Crystal record: HfNbCr2Mo4 (P4/mmm)

HfNbCr2Mo4 was derived from TiNbW2Mo4 (P4/mmm; itself made from TiWMo2 by substitution) by replacing Ti by Hf, then replacing W by Cr.

We optimised the atoms and lattice with plane-wave r2SCAN in VASP, keeping the symmetry. For comparison we relaxed it with PBEsol (VASP) and the machine-learned potential SevenNet-0.

Computing times, on virtual CPUs of a shared Intel Xeon server
Method | k-points | One run
r2SCAN (VASP) | 9×9×6 | not given
r2SCAN (GPAW) | 9×9×6 | 3.8 min on 8 CPUs
PBEsol (VASP) | 9×9×6 | not given
rSCAN (GPAW) | 9×9×6 | 7.1 min on 4 CPUs
SevenNet-0 | n/a | under 1 s on 1 CPU
One run is the wall time to compute the 8-atom cell from scratch, at fixed geometry with those k-points, plus any analysis of its bands, orbitals and charges, which differs between methods.

The properties listed below are for a state with no moment on Cr. The density of states is a broadened average over interpolated bands, and can be 20% or more from the value at the Fermi level itself. A review of the runs doubts the density of states, as the average over energy may be far from the value at the Fermi level itself, and can even change the other way.

data_HfNbCr2Mo4
_symmetry_space_group_name_H-M 'P4/mmm'
_symmetry_Int_Tables_number 123
_cell_length_a 4.423
_cell_length_b 4.423
_cell_length_c 6.264
_cell_angle_alpha 90
_cell_angle_beta 90
_cell_angle_gamma 90
loop_
_atom_site_label
_atom_site_fract_x
_atom_site_fract_y
_atom_site_fract_z
Hf1 0 0 0.5
Nb1 0.5 0.5 0
Mo1 0 0.5 0.2454
Cr1 0 0 0
Cr2 0.5 0.5 0.5

At 0 K, local-orbital PBEsol in the program CP2K finds no imaginary vibration at the zone centre, though SevenNet-0 finds almost no stiffness against one strain. In r2SCAN it is unstable against its elements.

Property | r2SCAN | PBEsol | SevenNet-0
Formation energy (eV/atom) | 0.160 | 0.062 | 0.008
Volume per atom (Å³) | 15.32 | 15.01 | 15.87
Density of states at E_F (states/eV per atom) | 0.68 | 0.68 | n/a
Highest phonon at Γ (cm⁻¹) | n/a | n/a | 206

It has no band gap in r2SCAN, and the states at the Fermi level are mainly Mo d and Cr d. Local-orbital PBEsol in the program CP2K disagrees on the highest TO phonon at Γ, giving 282 cm⁻¹.